Relaxed structures: WMoSe2Te2

In WMoSe2Te2, one W atom in 4 was replaced by V, Nb or Sb. All runs used one cell of 24 atoms, in which the atoms and the lattice relaxed.

V substituting for W in WMoSe2Te2 (P3m1), 1 in 4, relaxed in PBE+D3(BJ) (GPAW):
{"group": "P3m1", "cell": {"a": 6.792, "c": 12.988}, "sites": [["Mo", "1b", "1/3", "2/3", 0.2452], ["Mo", "3d", 0.3335, 0.1667, 0.2449], ["Se", "1a", 0, 0, 0.1208], ["Se", "1b", "1/3", "2/3", 0.6175], ["Se", "3d", 0, 0.5, 0.1207], ["Se", "3d", 0.3268, 0.1634, 0.621], ["Te", "1a", 0, 0, 0.3882], ["Te", "1b", "1/3", "2/3", 0.8856], ["Te", "3d", 0.3294, 0.1647, 0.8844], ["Te", "3d", 0.5003, 0.0005, 0.3885], ["V", "1a", 0, 0, 0.7415], ["W", "3d", 0.0003, 0.5002, 0.741]]}

Nb substituting for W in WMoSe2Te2 (P3m1), 1 in 4, relaxed in PBE+D3(BJ) (GPAW):
{"group": "P3m1", "cell": {"a": 6.818, "c": 13.014}, "sites": [["Mo", "1b", "1/3", "2/3", 0.2451], ["Mo", "3d", 0.3335, 0.1667, 0.2449], ["Nb", "1a", 0, 0, 0.7409], ["Se", "1a", 0, 0, 0.1213], ["Se", "1b", "1/3", "2/3", 0.6202], ["Se", "3d", 0.0002, 0.5001, 0.1214], ["Se", "3d", 0.3371, 0.1685, 0.6172], ["Te", "1a", 0, 0, 0.3876], ["Te", "1b", "1/3", "2/3", 0.884], ["Te", "3d", 0.3361, 0.1681, 0.8875], ["Te", "3d", 0.5001, 0.0001, 0.3878], ["W", "3d", 0.5017, 0.0035, 0.7414]]}

Sb substituting for W in WMoSe2Te2 (P3m1), 1 in 4, relaxed in PBE+D3(BJ) (GPAW):
{"group": "P3m1", "cell": {"a": 6.868, "c": 13.207}, "sites": [["Mo", "1b", "1/3", "2/3", 0.2433], ["Mo", "3d", 0.3339, 0.1669, 0.2443], ["Sb", "1a", 0, 0, 0.7238], ["Se", "1a", 0, 0, 0.1237], ["Se", "1b", "1/3", "2/3", 0.6281], ["Se", "3d", 0, 0.5, 0.1227], ["Se", "3d", 0.3661, 0.1831, 0.6126], ["Te", "1a", 0, 0, 0.3845], ["Te", "1b", "1/3", "2/3", 0.884], ["Te", "3d", 0.0015, 0.5008, 0.3842], ["Te", "3d", 0.35, 0.175, 0.8946], ["W", "3d", 0.5031, 0.0063, 0.7458]]}
